Relaxed structures: MgLaZn2In

In MgLaZn2In, a fraction x of the La atoms was replaced by Y. Every composition used one cell of 15 atoms with 3 of these sites, and the atoms and the lattice relaxed.

MgLaZn2In (F222), relaxed in r2SCAN (VASP):
{"group": "F222", "cell": {"a": 6.286, "b": 11.349, "c": 18.955}, "sites": [["In", "4b", 0, 0, 0.5], ["In", "8g", 0, 0, 0.3312], ["La", "4d", 0.25, 0.25, 0.75], ["La", "8h", 0.25, 0.25, 0.0831], ["Mg", "4a", 0, 0, 0], ["Mg", "8g", 0, 0, 0.1667], ["Zn", "8i", 0.25, 0.1438, 0.25], ["Zn", "16k", 0.2454, 0.1426, 0.916]]}

Mg3La2YZn6In3 (F222), relaxed in PBEsol (VASP):
{"group": "F222", "cell": {"a": 6.128, "b": 11.354, "c": 18.478}, "sites": [["In", "4d", 0.25, 0.25, 0.75], ["In", "8h", 0.25, 0.25, 0.5806], ["La", "8g", 0, 0, 0.3338], ["Mg", "4c", 0.25, 0.25, 0.25], ["Mg", "8h", 0.25, 0.25, 0.0822], ["Y", "4a", 0, 0, 0], ["Zn", "8f", 0, 0.1038, 0.5], ["Zn", "16k", 0.0058, 0.1055, 0.165]]}

Mg3LaY2Zn6In3 (C2), relaxed in PBEsol (VASP):
{"group": "C2", "cell": {"a": 6.044, "b": 18.257, "c": 6.432, "beta": 117.79}, "sites": [["In", "2b", 0, 0.5806, 0.5], ["In", "2b", 0, 0.7513, 0.5], ["In", "2b", 0, 0.9183, 0.5], ["La", "2a", 0, 0.6669, 0], ["Mg", "2b", 0, 0.0821, 0.5], ["Mg", "2b", 0, 0.2509, 0.5], ["Mg", "2b", 0, 0.4169, 0.5], ["Y", "2a", 0, 0.3336, 0], ["Y", "2a", 0, 0.9994, 0], ["Zn", "4c", 0.0982, 0.1661, 0.2095], ["Zn", "4c", 0.1038, 0.4987, 0.2056], ["Zn", "4c", 0.1122, 0.8351, 0.207]]}

MgYZn2In (F222), relaxed in PBEsol (VASP):
{"group": "F222", "cell": {"a": 5.966, "b": 11.39, "c": 18.038}, "sites": [["In", "4d", 0.25, 0.25, 0.75], ["In", "8h", 0.25, 0.25, 0.5817], ["Mg", "4c", 0.25, 0.25, 0.25], ["Mg", "8h", 0.25, 0.25, 0.083], ["Y", "4a", 0, 0, 0], ["Y", "8g", 0, 0, 0.333], ["Zn", "8f", 0, 0.102, 0.5], ["Zn", "16k", 0.0089, 0.1028, 0.1662]]}
